Computed properties of In2HfBr5I (I4mm)

In2HfBr5I was modelled from Tl2HfBr5I (I4mm) by replacing Tl by In.

VASP relaxed the cell in r2SCAN+rVV10, with PBE PAW potentials (Br, In_d, I, Hf_pv), a 450 eV cutoff, Gaussian smearing of 0.02 eV. That geometry also served for the hybrid HSE06 (VASP). A copy was also relaxed with rev-vdW-DF2 (VASP).

Computing times, on virtual CPUs of a shared Intel Xeon server
Method | k-points | One run
r2SCAN+rVV10 (VASP) | 5×5×5 | not given
rev-vdW-DF2 (VASP) | 5×5×5 | not given
SCAN (GPAW) | 5×5×5 | 16 min on 8 CPUs
TASK (GPAW) | 5×5×5 | 3.9 min on 4 CPUs
HSE06 (VASP) | 3×3×3 | not given
One run is the wall time to compute the 9-atom cell from scratch, at fixed geometry with those k-points, plus any analysis of its bands, orbitals and charges, which differs between methods.

A machine-learned potential finds that this structure, once disturbed, distorts and gains at least 9 meV per atom. Spin-orbit coupling is left out of the properties listed below, though the crystal holds I. The formation energy's elemental references include the Br2 molecule and the I2 molecule. Optical values are for the mean permittivity over polarisations, from direct transitions, broadened by 0.1 eV or more, and lack excitons, local fields and phonons. They have a k-mesh of their own (8×8×8), which can leave them a few per cent off. For HSE06 they come from the transitions of r2SCAN+rVV10, all moved by the difference between the direct gaps, which can jump by a few tenths of an eV where that gap changes its k-point or its bands. The onset of absorption is not the band gap. In tests on known crystals, it was typically 23% too low in PBEsol and 8% too low in r2SCAN, but 9% too high with the hybrid HSE06. In tests on transparent crystals, the index at 589 nm was typically 11% too high in PBEsol and 6% too high in r2SCAN, and 3 or 4% off with the hybrid HSE06.

data_In2HfBr5I
_symmetry_space_group_name_H-M 'I4mm'
_symmetry_Int_Tables_number 107
_cell_length_a 7.348
_cell_length_b 7.348
_cell_length_c 11.213
_cell_angle_alpha 90
_cell_angle_beta 90
_cell_angle_gamma 90
loop_
_atom_site_label
_atom_site_fract_x
_atom_site_fract_y
_atom_site_fract_z
Br1 0 0 0.9469
Br2 0.2491 0.2491 0.1822
I1 0 0 0.4329
Hf1 0 0 0.1786
In1 0 0.5 0.4876

Property | r2SCAN+rVV10 | HSE06 | rev-vdW-DF2
Band gap (eV) | 2.64 | 3.16 | 2.41
Formation energy (eV/atom) | −1.377 | n/a | −1.294
Volume per atom (Å³) | 33.63 | n/a | 33.71
Onset of strong absorption (10 per μm), in eV | 3.16 | 3.66 | 2.79
Reflectance at 589 nm (%) | 17.8 | 15.8 | 21.1
Refractive index at 589 nm | 2.46 | 2.32 | 2.70

In r2SCAN+rVV10 the gap is indirect; the valence edge is mainly In s, I p and Br p; the conduction edge is mainly Hf d. The hybrid M11 in the program VASP has no result, as it failed a test of convergence.